Relaxed structures: Ta2MoRh9

One point defect at a time was put into Ta2MoRh9: Mo vacancy; Rh vacancy (site 4 of 4). The perfect cell has 48 atoms. Its lattice was held, and the atoms relaxed.

A neutral Mo vacancy in Ta2MoRh9 (P4/mmm), 48-atom cell, relaxed in r2SCAN:
{"group": "I4/mmm", "cell": {"a": 7.702, "c": 23.138}, "sites": [["Mo", "2b", 0, 0, 0.5], ["Mo", "4c", 0, 0.5, 0], ["Rh", "8h", 0.2489, 0.2489, 0.5], ["Rh", "16m", 0.2497, 0.2497, 0.3339], ["Rh", "16n", 0, 0.2483, 0.4183], ["Rh", "16n", 0, 0.2506, 0.2501], ["Rh", "16n", 0, 0.251, 0.0817], ["Ta", "4e", 0, 0, 0.1667], ["Ta", "4e", 0, 0, 0.3314], ["Ta", "8g", 0, 0.5, 0.1633]]}

A neutral Mo vacancy in Ta2MoRh9 (P4/mmm), 48-atom cell, relaxed in PBEsol:
{"group": "I4/mmm", "cell": {"a": 7.665, "c": 23.029}, "sites": [["Mo", "2b", 0, 0, 0.5], ["Mo", "4c", 0, 0.5, 0], ["Rh", "8h", 0.2492, 0.2492, 0.5], ["Rh", "16m", 0.2498, 0.2498, 0.3339], ["Rh", "16n", 0, 0.2485, 0.4185], ["Rh", "16n", 0, 0.2505, 0.2502], ["Rh", "16n", 0, 0.2507, 0.0816], ["Ta", "4e", 0, 0, 0.1665], ["Ta", "4e", 0, 0, 0.3316], ["Ta", "8g", 0, 0.5, 0.1636]]}

A neutral Rh vacancy (site 4 of 4) in Ta2MoRh9 (P4/mmm), 48-atom cell, relaxed in r2SCAN:
{"group": "Imm2", "cell": {"a": 7.702, "b": 7.702, "c": 23.138}, "sites": [["Mo", "4c", 0.241, 0.5, 0.2532], ["Mo", "4c", 0.2471, 0.5, 0.7497], ["Rh", "2a", 0, 0, 0.1692], ["Rh", "2a", 0, 0, 0.331], ["Rh", "2a", 0, 0, 0.5003], ["Rh", "2a", 0, 0, 0.6708], ["Rh", "2a", 0, 0, 0.8311], ["Rh", "2a", 0, 0, 0.9988], ["Rh", "2b", 0, 0.5, 0.0004], ["Rh", "2b", 0, 0.5, 0.1685], ["Rh", "2b", 0, 0.5, 0.4995], ["Rh", "2b", 0, 0.5, 0.6676], ["Rh", "2b", 0, 0.5, 0.8318], ["Rh", "4d", 0, 0.2495, 0.5841], ["Rh", "4d", 0, 0.2497, 0.0841], ["Rh", "4d", 0, 0.2498, 0.9158], ["Rh", "4d", 0, 0.2507, 0.4152], ["Rh", "4d", 0, 0.2536, 0.75], ["Rh", "4d", 0, 0.2551, 0.2506], ["Rh", "8e", 0.2486, 0.2524, 0.3314], ["Rh", "8e", 0.2498, 0.2499, 0.9996], ["Rh", "8e", 0.25, 0.2496, 0.1687], ["Ta", "4c", 0.243, 0.5, 0.4146], ["Ta", "4c", 0.2481, 0.5, 0.9174], ["Ta", "4c", 0.2487, 0, 0.0829], ["Ta", "4c", 0.249, 0, 0.583]]}

A neutral Rh vacancy (site 4 of 4) in Ta2MoRh9 (P4/mmm), 48-atom cell, relaxed in PBEsol:
{"group": "Imm2", "cell": {"a": 7.665, "b": 7.665, "c": 23.029}, "sites": [["Mo", "4c", 0.2419, 0, 0.2529], ["Mo", "4c", 0.2477, 0, 0.7498], ["Rh", "2a", 0, 0, 0.0004], ["Rh", "2a", 0, 0, 0.1688], ["Rh", "2a", 0, 0, 0.4995], ["Rh", "2a", 0, 0, 0.6678], ["Rh", "2a", 0, 0, 0.8317], ["Rh", "2b", 0, 0.5, 0.1691], ["Rh", "2b", 0, 0.5, 0.331], ["Rh", "2b", 0, 0.5, 0.5002], ["Rh", "2b", 0, 0.5, 0.6708], ["Rh", "2b", 0, 0.5, 0.8311], ["Rh", "2b", 0, 0.5, 0.9988], ["Rh", "4d", 0, 0.2459, 0.2505], ["Rh", "4d", 0, 0.2471, 0.75], ["Rh", "4d", 0, 0.2497, 0.4152], ["Rh", "4d", 0, 0.2502, 0.0841], ["Rh", "4d", 0, 0.2504, 0.5842], ["Rh", "4d", 0, 0.2505, 0.9158], ["Rh", "8e", 0.2487, 0.2481, 0.3314], ["Rh", "8e", 0.2497, 0.2502, 0.9996], ["Rh", "8e", 0.25, 0.2499, 0.6688], ["Ta", "4c", 0.2431, 0, 0.4146], ["Ta", "4c", 0.2483, 0, 0.9173], ["Ta", "4c", 0.2489, 0.5, 0.0829], ["Ta", "4c", 0.2492, 0.5, 0.583]]}
